Relaxed structures: ScGe2SbTe5

A uniaxial stress strained ScGe2SbTe5 along [11-20]. Positive strain is tensile. Indices refer to the conventional cell of the ordered crystal (P3m1). The atoms and the rest of the lattice relaxed, so that the only stress is the imposed one.

ScGe2SbTe5 (P3m1), +1.2% uniaxial strain along [11-20], relaxed in rev-vdW-DF2 (VASP):
{"group": "Cm", "cell": {"a": 7.278, "b": 4.265, "c": 17.0, "beta": 90.36}, "sites": [["Ge", "2a", 0.1656, 0.5, 0.1036], ["Ge", "2a", 0.3328, 0, 0.899], ["Sb", "2a", 0.4987, 0.5, 0.324], ["Sc", "2a", 0.0002, 0, 0.6819], ["Te", "2a", 0.0008, 0, 0.993], ["Te", "2a", 0.1663, 0.5, 0.4242], ["Te", "2a", 0.1681, 0.5, 0.7863], ["Te", "2a", 0.3336, 0, 0.1968], ["Te", "2a", 0.3339, 0, 0.5911]]}

ScGe2SbTe5 (P3m1), +2.4% uniaxial strain along [11-20], relaxed in rev-vdW-DF2 (VASP):
{"group": "Cm", "cell": {"a": 7.258, "b": 4.315, "c": 16.937, "beta": 90.73}, "sites": [["Ge", "2a", 0.1644, 0.5, 0.1037], ["Ge", "2a", 0.3323, 0, 0.8991], ["Sb", "2a", 0.4976, 0.5, 0.324], ["Sc", "2a", 0.0004, 0, 0.6819], ["Te", "2a", 0.0015, 0, 0.993], ["Te", "2a", 0.1661, 0.5, 0.424], ["Te", "2a", 0.1694, 0.5, 0.7862], ["Te", "2a", 0.3337, 0, 0.1968], ["Te", "2a", 0.3344, 0, 0.5913]]}

ScGe2SbTe5 (P3m1), +3.6% uniaxial strain along [11-20], relaxed in rev-vdW-DF2 (VASP):
{"group": "Cm", "cell": {"a": 7.239, "b": 4.366, "c": 16.872, "beta": 91.09}, "sites": [["Ge", "2a", 0.1638, 0.5, 0.1038], ["Ge", "2a", 0.332, 0, 0.8991], ["Sb", "2a", 0.4971, 0.5, 0.3241], ["Sc", "2a", 0.0002, 0, 0.6817], ["Te", "2a", 0.0021, 0, 0.993], ["Te", "2a", 0.1661, 0.5, 0.424], ["Te", "2a", 0.1702, 0.5, 0.7859], ["Te", "2a", 0.3341, 0, 0.1969], ["Te", "2a", 0.3344, 0, 0.5914]]}

ScGe2SbTe5 (P3m1), +3.6% uniaxial strain along [11-20], other dimensions held, relaxed in rev-vdW-DF2 (VASP):
{"group": "Cm", "cell": {"a": 7.299, "b": 4.366, "c": 17.062, "beta": 90.0}, "sites": [["Ge", "2a", 0.1602, 0.5, 0.103], ["Ge", "2a", 0.3335, 0, 0.8995], ["Sb", "2a", 0.4892, 0.5, 0.3219], ["Sc", "2a", 0.007, 0, 0.6833], ["Te", "2a", 0.0033, 0, 0.9932], ["Te", "2a", 0.1566, 0.5, 0.4208], ["Te", "2a", 0.1764, 0.5, 0.7877], ["Te", "2a", 0.3304, 0, 0.196], ["Te", "2a", 0.3437, 0, 0.5946]]}
